Crystal record: TaZrTeS3 (Pm)

TaZrTeS3 was modelled from TaPtS4 (P2/m; itself made from PtSe2 by substitution) by replacing Pt by Zr, then replacing 25% of the S by Te in an ordered pattern.

Structure relaxed by PBE+D3(BJ) in the program VASP.

Computing times, on virtual CPUs of a shared server
Method | k-points | One run
PBE+D3(BJ) (VASP) | 7×11×6 | 2.8 min on 1 CPU
r2SCAN+rVV10 (VASP) | 7×11×6 | 2.8 min on 6 CPUs
One run is the wall time to compute the 6-atom cell from scratch, at fixed geometry with those k-points, plus any analysis of its bands, orbitals and charges, which differs between methods.

The density of states is a broadened average over interpolated bands, and can be 20% or more from the value at the Fermi level itself. The formation energy's elemental references include the S8 molecule.

Formation energy (eV/atom): PBE+D3(BJ) gives −1.176
Volume per atom (Å³): PBE+D3(BJ) gives 21.90
Density of states within 0.4 eV of E_F (states/eV per atom): PBE+D3(BJ) gives 0.40

It has no band gap in PBE+D3(BJ), and the states at the Fermi level are mainly Ta d and Zr d.

Its PBE+D3(BJ) energy of mixing from TaZrS4 and TaZrTe4 in the P2/m structure is +9 meV/atom.

data_TaZrTeS3
_symmetry_space_group_name_H-M 'Pm'
_symmetry_Int_Tables_number 6
_cell_length_a 6.107
_cell_length_b 3.519
_cell_length_c 6.116
_cell_angle_alpha 90
_cell_angle_beta 90.88
_cell_angle_gamma 90
loop_
_atom_site_label
_atom_site_fract_x
_atom_site_fract_y
_atom_site_fract_z
Te1 0.3028 0.5 0.1662
S1 0.7471 0 0.3161
S2 0.2356 0 0.6762
S3 0.7432 0.5 0.8419
Ta1 0.9861 0 0.9922
Zr1 0.9851 0.5 0.5074